Relaxed structures: HfTiO4

In HfTiO4, a fraction x of the Ti atoms was replaced by Si. Every composition used one cell of 12 atoms with 2 of these sites, and the atoms and the lattice relaxed.

Hf2TiSiO8 (P2), relaxed in PBEsol:
{"group": "P2", "cell": {"a": 5.36, "b": 5.395, "c": 5.563, "beta": 118.0}, "sites": [["Hf", "1a", 0, 0.1363, 0], ["Hf", "1b", 0, 0.8668, 0.5], ["O", "2e", 0.2146, 0.866, 0.9168], ["O", "2e", 0.2312, 0.1446, 0.4323], ["O", "2e", 0.3019, 0.606, 0.574], ["O", "2e", 0.3202, 0.3841, 0.1241], ["Si", "1d", 0.5, 0.3772, 0.5], ["Ti", "1c", 0.5, 0.6183, 0]]}

HfSiO4 (P2/c), unstable to distortion according to a learned potential, relaxed in PBEsol:
{"group": "P2/c", "cell": {"a": 5.274, "b": 5.336, "c": 5.325, "beta": 117.62}, "sites": [["Hf", "2e", 0, 0.1388, 0.25], ["O", "4g", 0.234, 0.1469, 0.6874], ["O", "4g", 0.3123, 0.3939, 0.3441], ["Si", "2f", 0.5, 0.381, 0.75]]}
